Relaxed structures: SnGe3Si2N8

A uniaxial stress strained SnGe3Si2N8 along [100]. Positive strain is tensile. Indices refer to the conventional cell of the ordered crystal (Pm). The atoms and the rest of the lattice relaxed, so that the only stress is the imposed one.

SnGe3Si2N8 (Pm), relaxed in PBEsol (VASP):
{"group": "Pm", "cell": {"a": 7.908, "b": 3.073, "c": 8.036, "beta": 118.74}, "sites": [["Ge", "1a", 0.753, 0, 0.5724], ["Ge", "1b", 0.1625, 0.5, 0.7722], ["Ge", "1b", 0.2327, 0.5, 0.402], ["N", "1a", 0.0188, 0, 0.7145], ["N", "1a", 0.2956, 0, 0.312], ["N", "1a", 0.6597, 0, 0.3143], ["N", "1a", 0.7303, 0, 0.0067], ["N", "1b", 0.3174, 0.5, 0.6604], ["N", "1b", 0.3447, 0.5, 0.0353], ["N", "1b", 0.6688, 0.5, 0.6289], ["N", "1b", 0.9677, 0.5, 0.3218], ["Si", "1a", 0.4097, 0, 0.1698], ["Si", "1a", 0.8381, 0, 0.248], ["Sn", "1b", 0.6011, 0.5, 0.8418]]}

SnGe3Si2N8 (Pm), -0.5% uniaxial strain along [100], relaxed in PBEsol (VASP):
{"group": "Pm", "cell": {"a": 7.868, "b": 3.075, "c": 8.039, "beta": 118.57}, "sites": [["Ge", "1a", 0.7515, 0, 0.5708], ["Ge", "1b", 0.1617, 0.5, 0.7726], ["Ge", "1b", 0.2343, 0.5, 0.4036], ["N", "1a", 0.0178, 0, 0.7149], ["N", "1a", 0.2959, 0, 0.3125], ["N", "1a", 0.6594, 0, 0.3135], ["N", "1a", 0.7324, 0, 0.0068], ["N", "1b", 0.3179, 0.5, 0.6613], ["N", "1b", 0.3439, 0.5, 0.035], ["N", "1b", 0.6667, 0.5, 0.6271], ["N", "1b", 0.9683, 0.5, 0.3223], ["Si", "1a", 0.409, 0, 0.1692], ["Si", "1a", 0.839, 0, 0.2478], ["Sn", "1b", 0.6022, 0.5, 0.8426]]}

SnGe3Si2N8 (Pm), -1% uniaxial strain along [100], relaxed in PBEsol (VASP):
{"group": "Pm", "cell": {"a": 7.829, "b": 3.076, "c": 8.04, "beta": 118.38}, "sites": [["Ge", "1a", 0.7501, 0, 0.5692], ["Ge", "1b", 0.1609, 0.5, 0.7731], ["Ge", "1b", 0.236, 0.5, 0.4052], ["N", "1a", 0.0167, 0, 0.7156], ["N", "1a", 0.296, 0, 0.313], ["N", "1a", 0.6591, 0, 0.3126], ["N", "1a", 0.7346, 0, 0.0069], ["N", "1b", 0.3183, 0.5, 0.6623], ["N", "1b", 0.3433, 0.5, 0.0348], ["N", "1b", 0.6644, 0.5, 0.6251], ["N", "1b", 0.9689, 0.5, 0.3227], ["Si", "1a", 0.4083, 0, 0.1687], ["Si", "1a", 0.84, 0, 0.2475], ["Sn", "1b", 0.6033, 0.5, 0.8433]]}

SnGe3Si2N8 (Pm), -1.5% uniaxial strain along [100], relaxed in PBEsol (VASP):
{"group": "Pm", "cell": {"a": 7.789, "b": 3.077, "c": 8.043, "beta": 118.21}, "sites": [["Ge", "1a", 0.7486, 0, 0.5675], ["Ge", "1b", 0.1601, 0.5, 0.7736], ["Ge", "1b", 0.2378, 0.5, 0.4069], ["N", "1a", 0.0156, 0, 0.7161], ["N", "1a", 0.2962, 0, 0.3135], ["N", "1a", 0.6587, 0, 0.3116], ["N", "1a", 0.7368, 0, 0.007], ["N", "1b", 0.3187, 0.5, 0.6632], ["N", "1b", 0.3425, 0.5, 0.0346], ["N", "1b", 0.6621, 0.5, 0.6232], ["N", "1b", 0.9696, 0.5, 0.3232], ["Si", "1a", 0.4076, 0, 0.1682], ["Si", "1a", 0.841, 0, 0.2472], ["Sn", "1b", 0.6046, 0.5, 0.844]]}

SnGe3Si2N8 (Pm), -1.5% uniaxial strain along [100], other dimensions held, relaxed in PBEsol (VASP):
{"group": "Pm", "cell": {"a": 7.789, "b": 3.073, "c": 8.008, "beta": 118.38}, "sites": [["Ge", "1a", 0.7477, 0, 0.5683], ["Ge", "1b", 0.1592, 0.5, 0.7722], ["Ge", "1b", 0.2379, 0.5, 0.406], ["N", "1a", 0.0149, 0, 0.7161], ["N", "1a", 0.2953, 0, 0.3118], ["N", "1a", 0.6588, 0, 0.3117], ["N", "1a", 0.7396, 0, 0.0076], ["N", "1b", 0.3184, 0.5, 0.663], ["N", "1b", 0.3434, 0.5, 0.0338], ["N", "1b", 0.6605, 0.5, 0.623], ["N", "1b", 0.9703, 0.5, 0.3251], ["Si", "1a", 0.4078, 0, 0.1674], ["Si", "1a", 0.8419, 0, 0.2487], ["Sn", "1b", 0.6041, 0.5, 0.8453]]}
